Li2ZnF4 (I4/mmm)

Li2ZnF4 was derived from K2ZnF4 (I4/mmm) by replacing K by Li.

Structure relaxed by r2SCAN in the program VASP. Also run on that structure: the hybrid HSE06 (VASP). Relaxed separately: PBEsol (VASP) and the machine-learned potential PET-MAD-S 1.6.

Computing times, on virtual CPUs of a shared Intel Xeon server
Method | k-points | One run
r2SCAN (VASP) | 7×7×7 | 4 min on 1 CPU
PBEsol (VASP) | 7×7×7 | 55 s on 1 CPU
LAK (VASP) | 7×7×7 | 6.5 min on 1 CPU
TASK (VASP) | 7×7×7 | 2.7 min on 1 CPU
B3PW91 (VASP) | 4×4×4 | 2.1 min on 4 CPUs
HSE06 (VASP) | 4×4×4 | 2.9 min on 4 CPUs
HSE06+BSE (VASP) | 6×6×6 | 8.9 min on 16 CPUs
PET-MAD-S 1.6 | n/a | under 1 s on 1 CPU
One run is the wall time to compute the 7-atom cell from scratch, at fixed geometry with those k-points, plus any analysis of its bands, orbitals and charges, which differs between methods. The time of a method with +BSE in its name includes its semilocal bands and screening, but not the run whose gap it borrows.

The cell's proportions changed by 23% as it relaxed. A machine-learned potential finds that this structure, once disturbed, distorts and gains at least 189 meV per atom.

data_Li2ZnF4
_symmetry_space_group_name_H-M 'I4/mmm'
_symmetry_Int_Tables_number 139
_cell_length_a 3.991
_cell_length_b 3.991
_cell_length_c 10.364
_cell_angle_alpha 90
_cell_angle_beta 90
_cell_angle_gamma 90
loop_
_atom_site_label
_atom_site_fract_x
_atom_site_fract_y
_atom_site_fract_z
F1 0 0.5 0
F2 0 0 0.1889
Li1 0 0 0.3564
Zn1 0 0 0

Zn has 6 F at 1.96 to 2.00 Å.

At 0 K, PBEsol finds it unstable, with imaginary vibration at the zone centre (down to 231i cm⁻¹).

Property | Method and value
Band gap (eV) | r2SCAN gives 5.00, HSE06 gives 6.65, PBEsol gives 4.12
Formation energy (eV/atom) | r2SCAN gives −2.724, PBEsol gives −2.485, PET-MAD-S 1.6 gives −2.724
Volume per atom (Å³) | r2SCAN gives 11.79, PBEsol gives 11.92, PET-MAD-S 1.6 gives 11.76
Harmonic-mean electron mass (m_e) | r2SCAN gives 0.656, PBEsol gives 0.652
Harmonic-mean hole mass (m_e) | r2SCAN gives 1.25, PBEsol gives 1.22
Mean electronic permittivity | PBEsol gives 2.15
Highest TO phonon at Γ (cm⁻¹) | PBEsol gives 611, PET-MAD-S 1.6 gives 611

In r2SCAN the gap is indirect; the valence edge is mainly Zn d and F p. Excitons were added by the Bethe-Salpeter equation (HSE06+BSE, in VASP), on PBEsol bands moved rigidly to the gap of HSE06. In tests, such excitons' binding energies lay up to 35% above those of published calculations. The ions are held still. In a polar crystal their screening weakens the real binding, at times severalfold if it is well under 1 eV. The equation's k-mesh and limited bands can put its refractive index 5% off, or 10% near the absorption edge. HSE06's gap is often 1 to 3 eV too narrow in a wide-gap crystal, and about 1 eV in a thin film, which puts the excitons too low by as much, and an index up to 15% too high. In HSE06+BSE, the lowest direct exciton's binding energy is 2.02 eV, the lowest bright exciton's energy is 6.29 eV and the mean refractive index at 589 nm is 1.49. The binding energy counts from the smallest direct gap, and that exciton is dark or weak.